MgPb2ZnSe4 (I-4)

This crystal was built from MgPb2ZnTe4 (I-4; itself made from MgCdTe2 by substitution) by replacing Te by Se.

The geometry is from PBEsol (VASP, 450 eV cutoff) under symmetry constraints. Values from the hybrid HSE06 (VASP) and the machine-learned potential PET-OMat-S follow a separate relaxation.

Computing times, on virtual CPUs of a shared Intel Xeon server
Method | k-points | One run
PBEsol (VASP) | 5×5×5 | not given
r2SCAN (GPAW) | 5×5×5 | 7.4 min on 8 CPUs
TASK (GPAW) | 5×5×5 | 7.8 min on 2 CPUs
DD-r2SCANH (VASP) | 3×3×3 | not given
HSE06 (VASP) | 3×3×3 | not given
PET-OMat-S | n/a | under 1 s on 1 CPU
One run is the wall time to compute the 8-atom cell from scratch, at fixed geometry with those k-points, plus any analysis of its bands, orbitals and charges, which differs between methods. One run of DD-r2SCANH (VASP) leaves out the run for its permittivity. Semilocal runs correct the energies, forces and stresses of HSE06 (VASP) for a coarse k-mesh, and a single run's time leaves them out.

A machine-learned potential finds that this structure, once disturbed, distorts and gains at least 30 meV per atom. Spin-orbit coupling is left out of the properties listed below, though the crystal holds Pb. The HSE06 k-mesh is coarse, which can put its gap about 0.05 eV off.

{"space_group": "I-4 (No. 82)", "abc_angstrom": [6.465, 6.465, 11.687], "angles": [90, 90, 90], "sites": [["Mg", "2a", 0, 0, 0], ["Zn", "2c", 0, 0.5, 0.25], ["Se", "8g", 0.2419, 0.3059, 0.3713], ["Pb", "2d", 0.5, 0, 0.25], ["Pb", "2b", 0, 0, 0.5]]}

Mg has 4 Se at 2.57 Å; Zn has 4 Se at 2.46 Å; Pb has 4 Se at 2.94 to 2.95 Å.

Property | PBEsol | HSE06 | PET-OMat-S
Band gap (eV) | 0.86 | 1.58 | n/a
Formation energy (eV/atom) | −0.569 | −0.727 | −0.651
Volume per atom (Å³) | 30.53 | 31.36 | 32.15
Harmonic-mean electron mass (m_e) | 0.450 | 0.452 | n/a
Harmonic-mean hole mass (m_e) | 0.68 | 0.65 | n/a

In PBEsol the gap is indirect; the valence edge is mainly Se p. TASK in the program GPAW disagrees on the band gap, giving 2.01 eV.

At 0 K, PET-OMat-S finds almost no stiffness against one strain.